Na2TaBiO6 (Fm-3m)

This crystal was built from K2TaBiO6 (Fm-3m) by replacing K by Na.

How was it computed?
The geometry is from r2SCAN (VASP, 520 eV cutoff) under symmetry constraints. Single-point runs followed with the hybrid HSE06 (VASP). Values from PBEsol (Quantum ESPRESSO) and the machine-learned potential MACE-MPA-0 follow a separate relaxation.

Computing times, on virtual CPUs of a shared AMD EPYC server
Method | k-points | One run
r2SCAN (VASP) | 7×7×7 | not given
r2SCAN (GPAW) | 7×7×7 | 10 min on 8 CPUs
PBEsol (Quantum ESPRESSO) | 7×7×7 | not given
LAK (VASP) | 7×7×7 | not given
MS1 (VASP) | 7×7×7 | not given
HSE06 (VASP) | 6×6×6 | not given
DSH (VASP) | 4×4×4 | not given
MACE-MPA-0 | n/a | under 1 s on 1 CPU
One run is the wall time to compute the 10-atom cell from scratch, at fixed geometry with those k-points, plus any analysis of its bands, orbitals and charges, which differs between methods. HSE06 (VASP) takes its exact exchange from every second k-point along each axis. One run of DSH (VASP) leaves out the run for its permittivity.

A machine-learned potential finds that this structure, once disturbed, distorts and gains at least 54 meV per atom. Spin-orbit coupling is left out of the properties listed below, though the crystal holds Bi.

Where are the atoms?
Cubic, Fm-3m (No. 225), with a = 8.058 Å
O 24e (0, 0, 0.256)
Na 8c (1/4, 1/4, 1/4)
Ta 4b (0, 0, 1/2)
Bi 4a (0, 0, 0)

Ta has 6 O at 1.97 Å; Bi has 6 O at 2.06 Å.

What does the calculation predict?
Property | r2SCAN | HSE06 | PBEsol | MACE-MPA-0
Band gap (eV) | 1.48 | 2.56 | 0.88 | n/a
Formation energy (eV/atom) | −2.019 | n/a | −1.845 | −1.963
Volume per atom (Å³) | 13.08 | n/a | 13.09 | 13.78
Bulk modulus (GPa) | n/a | n/a | n/a | 138
Harmonic-mean electron mass (m_e) | 0.281 | n/a | 0.274 | n/a

In r2SCAN the gap is nearly direct; the valence edge is mainly O p; the conduction edge is mainly Bi s, O p and Ta d. In GPAW, r2SCAN gives a band gap of 1.78 eV. The hybrid DSH in the program VASP disagrees on the band gap, giving 3.42 eV.

What is known of its stability?
At 0 K, MACE-MPA-0 finds it unstable, with imaginary vibration at the zone centre (down to 138i cm⁻¹).